Relaxed structures: TaMoN2

In TaMoN2, one Ta atom in 9 was replaced by Ti or Nb. All runs used one cell of 36 atoms, in which the atoms and the lattice relaxed.

Ti substituting for Ta in TaMoN2 (P-6m2), 1 in 9, relaxed in PBEsol (VASP):
{"group": "R3m", "cell": {"a": 8.663, "c": 17.001}, "sites": [["Mo", "3a", 0, 0, 0.1684], ["Mo", "3a", 0, 0, 0.4983], ["Mo", "3a", 0, 0, 0.8332], ["Mo", "18c", 0.0002, 0.3331, 0.1666], ["N", "9b", 0.2208, 0.1104, 0.2497], ["N", "9b", 0.2209, 0.1104, 0.417], ["N", "9b", 0.2219, 0.4439, 0.2496], ["N", "9b", 0.222, 0.4441, 0.4169], ["N", "9b", 0.2221, 0.111, 0.9162], ["N", "9b", 0.2222, 0.1111, 0.0839], ["Ta", "3a", 0, 0, 0.0004], ["Ta", "3a", 0, 0, 0.6663], ["Ta", "18c", 0.0013, 0.3344, 0], ["Ti", "3a", 0, 0, 0.3333]]}

Nb substituting for Ta in TaMoN2 (P-6m2), 1 in 9, relaxed in PBEsol (VASP):
{"group": "R3m", "cell": {"a": 8.679, "c": 17.057}, "sites": [["Mo", "3a", 0, 0, 0.1667], ["Mo", "3a", 0, 0, 0.5003], ["Mo", "3a", 0, 0, 0.833], ["Mo", "18c", 0, 0.3335, 0.8333], ["N", "9b", 0.2215, 0.4431, 0.2492], ["N", "9b", 0.2216, 0.4431, 0.4174], ["N", "9b", 0.2221, 0.1111, 0.4169], ["N", "9b", 0.2221, 0.4442, 0.7502], ["N", "9b", 0.2222, 0.1111, 0.2499], ["N", "9b", 0.2222, 0.4443, 0.5831], ["Nb", "3a", 0, 0, 0.6666], ["Ta", "3a", 0, 0, 0.3334], ["Ta", "3a", 0, 0, 0.9999], ["Ta", "18c", 0.0003, 0.3335, 0.3333]]}

Nb substituting for Ta in TaMoN2 (P-6m2), 1 in 9, relaxed in r2SCAN (VASP):
{"group": "R3m", "cell": {"a": 8.737, "c": 17.146}, "sites": [["Mo", "3a", 0, 0, 0.1669], ["Mo", "3a", 0, 0, 0.4997], ["Mo", "3a", 0, 0, 0.8334], ["Mo", "18c", 0.0001, 0.3336, 0.5], ["N", "9b", 0.2214, 0.4427, 0.9161], ["N", "9b", 0.2214, 0.4428, 0.0839], ["N", "9b", 0.2221, 0.111, 0.0831], ["N", "9b", 0.2221, 0.4442, 0.4165], ["N", "9b", 0.2221, 0.1111, 0.9169], ["N", "9b", 0.2222, 0.4443, 0.2502], ["Nb", "3a", 0, 0, 0.3333], ["Ta", "3a", 0, 0, 0.0001], ["Ta", "3a", 0, 0, 0.6666], ["Ta", "18c", 0.0003, 0.3334, 0]]}
